Relaxed structures: PbCdSnS3

Films of PbCdSnS3 with (11-20) faces were cut to different thicknesses. Each has the bulk's composition, and bare surfaces. The in-plane lattice was held at the bulk's, and all atoms relaxed.

PbCdSnS3 (P3m1), relaxed in HSE06:
{"group": "P3m1", "cell": {"a": 4.072, "c": 9.928}, "sites": [["Cd", "1a", 0, 0, 0.3322], ["Pb", "1c", "2/3", "1/3", 0.6612], ["S", "1a", 0, 0, 0.8392], ["S", "1b", "1/3", "2/3", 0.4764], ["S", "1c", "2/3", "1/3", 0.1801], ["Sn", "1b", "1/3", "2/3", 0.0109]]}

PbCdSnS3 (P3m1), relaxed in r2SCAN+rVV10:
{"group": "P3m1", "cell": {"a": 4.051, "c": 9.886}, "sites": [["Cd", "1a", 0, 0, 0.331], ["Pb", "1c", "2/3", "1/3", 0.6605], ["S", "1a", 0, 0, 0.8406], ["S", "1b", "1/3", "2/3", 0.4765], ["S", "1c", "2/3", "1/3", 0.1808], ["Sn", "1b", "1/3", "2/3", 0.0106]]}

The (11-20) surface of PbCdSnS3 (P3m1), 4.0 Å film, relaxed in HSE06:
12
Lattice="9.9264 0 0 0 7.0523 0 0 0 15.0157" pbc="T T F"
Pb 3.394 1.277 6.363
Sn 9.911 3.782 6.497
S 8.283 0.601 6.561
S 4.9 3.82 6.665
S 1.561 5.894 7.012
Cd 6.693 5.784 7.375
Cd 6.693 2.258 7.641
S 1.561 2.368 8.004
S 4.9 0.294 8.351
Sn 9.911 0.255 8.518
S 8.283 4.127 8.455
Pb 3.394 4.803 8.653

The (11-20) surface of PbCdSnS3 (P3m1), 4.0 Å film, relaxed in PBEsol:
12
Lattice="9.7916 0 0 0 6.9844 0 0 0 15.0157" pbc="T T F"
Pb 3.338 1.247 6.401
S 8.172 0.636 6.529
Sn 9.756 3.668 6.518
S 4.86 3.818 6.621
S 1.553 5.835 6.93
Cd 6.592 5.75 7.36
Cd 6.592 2.257 7.655
S 1.553 2.343 8.086
S 4.86 0.326 8.394
Sn 9.756 0.175 8.498
S 8.172 4.128 8.486
Pb 3.338 4.739 8.615

The (11-20) surface of PbCdSnS3 (P3m1), 4.0 Å film, relaxed in r2SCAN:
12
Lattice="9.9386 0 0 0 7.0501 0 0 0 15.0157" pbc="T T F"
Pb 3.405 1.266 6.351
Sn 9.916 3.798 6.49
S 8.292 0.588 6.552
S 4.909 3.828 6.657
S 1.564 5.897 7.03
Cd 6.699 5.774 7.379
Cd 6.699 2.249 7.637
S 1.564 2.372 7.986
S 4.909 0.303 8.358
Sn 9.916 0.273 8.526
S 8.292 4.113 8.464
Pb 3.405 4.791 8.665

The (11-20) surface of PbCdSnS3 (P3m1), 4.0 Å film, relaxed in r2SCAN+rVV10:
12
Lattice="9.8854 0 0 0 7.0171 0 0 0 15.0157" pbc="T T F"
Pb 3.386 1.233 6.356
S 8.254 0.593 6.541
Sn 9.853 3.772 6.489
S 4.888 3.83 6.636
S 1.562 5.871 7.028
Cd 6.657 5.752 7.372
Cd 6.657 2.244 7.644
S 1.562 2.363 7.987
S 4.888 0.322 8.379
Sn 9.853 0.263 8.527
S 8.254 4.101 8.475
Pb 3.386 4.742 8.66

The (11-20) surface of PbCdSnS3 (P3m1), 6.0 Å film, relaxed in HSE06:
18
Lattice="9.9264 0 0 0 7.0523 0 0 0 17.0313" pbc="T T F"
S 1.694 5.821 6.303
Pb 3.032 1.074 6.492
Sn 0.29 3.807 6.518
S 7.84 0.788 6.627
S 5.417 3.757 6.579
Cd 6.593 5.816 6.688
Sn 9.511 0.04 8.516
S 4.638 0.337 8.516
Cd 6.596 2.325 8.516
S 1.633 2.429 8.516
S 8.66 4.469 8.516
Pb 3.604 4.691 8.516
Cd 6.593 5.816 10.343
S 7.84 0.788 10.404
Pb 3.032 1.074 10.54
Sn 0.29 3.807 10.513
S 5.417 3.757 10.452
S 1.694 5.821 10.728

The (11-20) surface of PbCdSnS3 (P3m1), 6.0 Å film, relaxed in PBEsol:
18
Lattice="9.7916 0 0 0 6.9844 0 0 0 17.0313" pbc="T T F"
S 1.599 5.833 6.439
Pb 3.084 1.143 6.497
Sn 0.257 3.752 6.512
S 7.751 0.78 6.618
S 5.314 3.678 6.596
Cd 6.507 5.738 6.759
Sn 9.459 0.008 8.516
S 4.646 0.305 8.516
Cd 6.554 2.279 8.516
S 1.575 2.358 8.516
S 8.471 4.412 8.516
Pb 3.5 4.663 8.516
Cd 6.507 5.738 10.273
S 7.751 0.78 10.413
S 5.314 3.678 10.436
Pb 3.084 1.143 10.534
Sn 0.257 3.752 10.52
S 1.599 5.833 10.593

The (11-20) surface of PbCdSnS3 (P3m1), 6.0 Å film, relaxed in r2SCAN:
18
Lattice="9.9386 0 0 0 7.0501 0 0 0 17.0313" pbc="T T F"
S 1.686 5.826 6.333
Pb 3.06 1.088 6.487
Sn 0.279 3.807 6.509
S 7.852 0.787 6.62
S 5.42 3.746 6.574
Cd 6.598 5.81 6.718
Sn 9.528 0.043 8.516
S 4.667 0.328 8.516
Cd 6.616 2.324 8.516
S 1.629 2.423 8.516
S 8.651 4.471 8.516
Pb 3.597 4.687 8.516
Cd 6.598 5.81 10.314
S 7.852 0.787 10.411
Pb 3.06 1.088 10.544
S 5.42 3.746 10.457
Sn 0.279 3.807 10.522
S 1.686 5.826 10.698

The (11-20) surface of PbCdSnS3 (P3m1), 6.0 Å film, relaxed in r2SCAN+rVV10:
18
Lattice="9.8854 0 0 0 7.0171 0 0 0 17.0313" pbc="T T F"
S 1.656 5.814 6.371
Pb 3.074 1.107 6.488
Sn 0.265 3.781 6.505
S 7.823 0.786 6.618
S 5.375 3.715 6.577
Cd 6.562 5.779 6.735
Sn 9.503 0.036 8.516
S 4.663 0.32 8.516
Cd 6.597 2.311 8.516
S 1.613 2.398 8.516
S 8.585 4.439 8.516
Pb 3.557 4.669 8.516
Cd 6.562 5.779 10.296
S 7.823 0.786 10.414
Pb 3.074 1.107 10.544
S 5.375 3.715 10.454
Sn 0.265 3.781 10.526
S 1.656 5.814 10.661

The (11-20) surface of PbCdSnS3 (P3m1), 8.1 Å film, relaxed in HSE06:
24
Lattice="9.9264 0 0 0 7.0523 0 0 0 19.047" pbc="T T F"
Pb 3.348 1.245 6.012
Sn 0.075 3.724 6.05
S 8.219 0.631 6.05
S 4.943 3.862 6.2
S 1.581 5.896 6.417
Cd 6.639 5.807 6.814
Cd 6.705 2.303 7.17
S 1.577 2.354 7.7
S 8.314 4.219 7.922
Sn 9.851 0.102 7.994
S 4.924 0.333 7.983
Pb 3.381 4.788 8.206
Pb 3.381 1.261 10.841
S 8.314 0.693 11.125
Sn 9.851 3.628 11.053
S 4.924 3.859 11.064
S 1.577 5.881 11.347
Cd 6.705 5.829 11.877
Cd 6.639 2.28 12.233
S 1.581 2.37 12.63
S 4.943 0.335 12.847
Sn 0.075 0.197 12.997
S 8.219 4.157 12.997
Pb 3.348 4.771 13.035

The (11-20) surface of PbCdSnS3 (P3m1), 8.1 Å film, relaxed in PBEsol:
24
Lattice="9.7916 0 0 0 6.9844 0 0 0 19.047" pbc="T T F"
S 8.108 0.684 6.258
Pb 3.239 1.225 6.285
S 4.943 3.839 6.313
Sn 0.078 3.604 6.364
S 1.559 5.824 6.477
Cd 6.531 5.778 6.92
Cd 6.6 2.305 7.407
S 1.578 2.327 8.104
S 4.897 0.351 8.202
S 8.181 4.278 8.201
Sn 9.695 6.946 8.209
Pb 3.341 4.747 8.343
Pb 3.341 1.254 10.704
S 8.181 0.786 10.846
Sn 9.695 3.454 10.838
S 4.897 3.843 10.845
S 1.578 5.819 10.943
Cd 6.6 5.798 11.64
Cd 6.531 2.286 12.127
S 1.559 2.332 12.57
Sn 0.078 0.112 12.683
S 4.943 0.347 12.734
S 8.108 4.176 12.789
Pb 3.239 4.717 12.762

The (11-20) surface of PbCdSnS3 (P3m1), 8.1 Å film, relaxed in r2SCAN:
24
Lattice="9.9386 0 0 0 7.0501 0 0 0 19.047" pbc="T T F"
Pb 3.415 1.249 6.06
Sn 0.026 3.746 6.092
S 8.203 0.636 6.17
S 4.968 3.845 6.324
S 1.578 5.89 6.369
Cd 6.644 5.8 6.953
Cd 6.717 2.293 7.37
S 1.581 2.357 7.691
Sn 9.92 0.088 8.033
S 4.926 0.334 8.109
S 8.332 4.226 8.051
Pb 3.322 4.788 8.261
Pb 3.322 1.263 10.786
S 4.926 3.859 10.938
S 8.332 0.701 10.996
Sn 9.92 3.613 11.014
S 1.581 5.882 11.356
Cd 6.717 5.818 11.677
Cd 6.644 2.275 12.094
S 4.968 0.32 12.723
S 1.578 2.365 12.678
S 8.203 4.161 12.877
Sn 0.026 0.221 12.955
Pb 3.415 4.774 12.987

The (11-20) surface of PbCdSnS3 (P3m1), 8.1 Å film, relaxed in r2SCAN+rVV10:
24
Lattice="9.8854 0 0 0 7.0171 0 0 0 19.047" pbc="T T F"
Pb 3.469 1.255 6.139
Sn 9.827 3.744 6.195
S 1.557 5.837 6.284
S 8.15 0.663 6.401
S 4.986 3.797 6.508
Cd 6.601 5.778 7.143
S 1.572 2.344 7.698
Cd 6.695 2.281 7.715
Sn 0.078 0.032 8.11
S 4.871 0.327 8.27
S 8.299 4.259 8.283
Pb 3.208 4.769 8.303
Pb 3.208 1.26 10.744
S 8.299 0.751 10.764
S 4.871 3.836 10.777
Sn 0.078 3.54 10.937
Cd 6.695 5.789 11.332
S 1.572 5.852 11.349
Cd 6.601 2.27 11.904
S 4.986 0.288 12.539
S 8.15 4.172 12.646
S 1.557 2.329 12.763
Sn 9.827 0.235 12.852
Pb 3.469 4.763 12.908
